Orthorhombic FeCo4Cu3 from first principles

This crystal was modelled from RuCo4Ni3 (Pmmm; itself made from Ni by substitution) by replacing Ni by Cu, then replacing Ru by Fe.

PBEsol: plane-wave DFT (VASP), gave the structure
PET-OMat-S: machine-learned potential, relaxed for itself
r2SCAN: meta-GGA DFT (Quantum ESPRESSO), at the PBEsol geometry
r2SCAN-L: meta-GGA DFT (VASP), at the PBEsol geometry

Computing times, on virtual CPUs of a shared Intel Xeon server
Method | k-points | One run
PBEsol (VASP) | 11×11×6 | not given
r2SCAN (Quantum ESPRESSO) | 11×11×6 | 23 min on 16 CPUs
r2SCAN-L (VASP) | 11×11×6 | not given
PET-OMat-S | n/a | under 1 s on 1 CPU
PBEsol+DMFT (w2dynamics) | 10×10×6 | not given
One run is the wall time to compute the 8-atom cell from scratch, at fixed geometry with those k-points, plus any analysis of its bands, orbitals and charges, which differs between methods. DMFT's k-points and times are for primitive cells, which can have fewer atoms, and one run covers its bands and all the iterations of its loop.

r2SCAN-L is an orbital-free form of r2SCAN, which takes the density's Laplacian in place of the kinetic energy density. The density of states is a broadened average over interpolated bands, and can be 20% or more from the value at the Fermi level itself. The spins were started parallel, and another order may lie lower.

data_FeCo4Cu3
_symmetry_space_group_name_H-M 'Pmmm'
_symmetry_Int_Tables_number 47
_cell_length_a 3.496
_cell_length_b 3.575
_cell_length_c 6.947
_cell_angle_alpha 90
_cell_angle_beta 90
_cell_angle_gamma 90
loop_
_atom_site_label
_atom_site_fract_x
_atom_site_fract_y
_atom_site_fract_z
Co1 0.5 0.5 0
Co2 0 0.5 0.252
Co3 0.5 0.5 0.5
Cu1 0 0 0
Cu2 0.5 0 0.249
Fe1 0 0 0.5

At 0 K, PET-OMat-S finds no imaginary vibration in a supercell of 32 atoms. In PBEsol it is unstable against its elements.

Formation energy (eV/atom): PBEsol gives 0.136, PET-OMat-S gives 0.123
Spin moment per atom (μB): PBEsol gives 1.14, r2SCAN gives 1.29, r2SCAN-L gives 1.19
Volume per atom (Å³): PBEsol gives 10.85, PET-OMat-S gives 11.35
Bulk modulus (GPa): PET-OMat-S gives 172
Density of states at E_F (states/eV per atom): PBEsol gives 0.98, r2SCAN gives 0.50, r2SCAN-L gives 0.72

It has no band gap in PBEsol, and the states at the Fermi level are mainly Co d. Dynamical mean-field theory (PBEsol+DMFT in w2dynamics; U = 7.3 eV and J = 0.88 eV on Co d; U = 6.6 eV and J = 0.82 eV on Fe d) describes the paramagnet at 600 K. Such results depend on U and J. The paramagnet is a metal whose carriers scatter off the localised d electrons of Fe, so no mass enhancement is given. It has unscreened d moments of up to 2.2 μB.